Computed properties of KAu2SbSe4 (I-42m)

KAu2SbSe4 was built from KAg2SbSe4 (I-42m) by replacing Ag by Au.

Structure relaxed by PBEsol in our DFT code. Also run on that structure: the hybrid HSE06 (VASP). Relaxed separately: the machine-learned potential PET-OMat-S and r2SCAN (our DFT code).

Computing times, on virtual CPUs of a shared AMD EPYC server
Method | k-points | One run
PBEsol (our DFT code) | 7×7×7 | 61 s on 1 CPU
r2SCAN (our DFT code) | 7×7×7 | 71 s on 1 CPU
HSE06 (VASP) | 6×6×6 | not given
PET-OMat-S | n/a | under 1 s on 1 CPU
One run is the wall time to compute the 8-atom cell from scratch, at fixed geometry with those k-points, plus any analysis of its bands, orbitals and charges, which differs between methods. HSE06 (VASP) takes its exact exchange from every second k-point along each axis.

A machine-learned potential finds that this structure, once disturbed, distorts and gains at least 87 meV per atom. HSE06 tends to make a metal's bands too wide and its moments too large, so a GGA is often nearer to measurement. The density of states is a broadened average over interpolated bands, and can be 20% or more from the value at the Fermi level itself.

data_KAu2SbSe4
_symmetry_space_group_name_H-M 'I-42m'
_symmetry_Int_Tables_number 121
_cell_length_a 7.138
_cell_length_b 7.138
_cell_length_c 8.312
_cell_angle_alpha 90
_cell_angle_beta 90
_cell_angle_gamma 90
loop_
_atom_site_label
_atom_site_fract_x
_atom_site_fract_y
_atom_site_fract_z
K1 0 0 0
Se1 0.2104 0.2104 0.3014
Au1 0 0.5 0.25
Sb1 0 0 0.5

Property | Method and value
Formation energy (eV/atom) | PBEsol gives −0.209, PET-OMat-S gives −0.277, r2SCAN gives −0.305
Volume per atom (Å³) | PBEsol gives 26.47, PET-OMat-S gives 28.68, r2SCAN gives 28.50
Density of states at E_F (states/eV per atom) | PBEsol gives 0.56, HSE06 gives 0.42, r2SCAN gives 0.16
Highest phonon at Γ (cm⁻¹) | PBEsol gives 178, PET-OMat-S gives 183, r2SCAN gives 230

It has no band gap in PBEsol. It has none in HSE06 either. The hybrid HISS in our DFT code has no result, as it relaxes the crystal to another structure. The hybrid HSE06 in our DFT code has no result, as it relaxes the crystal to another structure.

At 0 K, PBEsol finds a vibration that is very soft or unstable.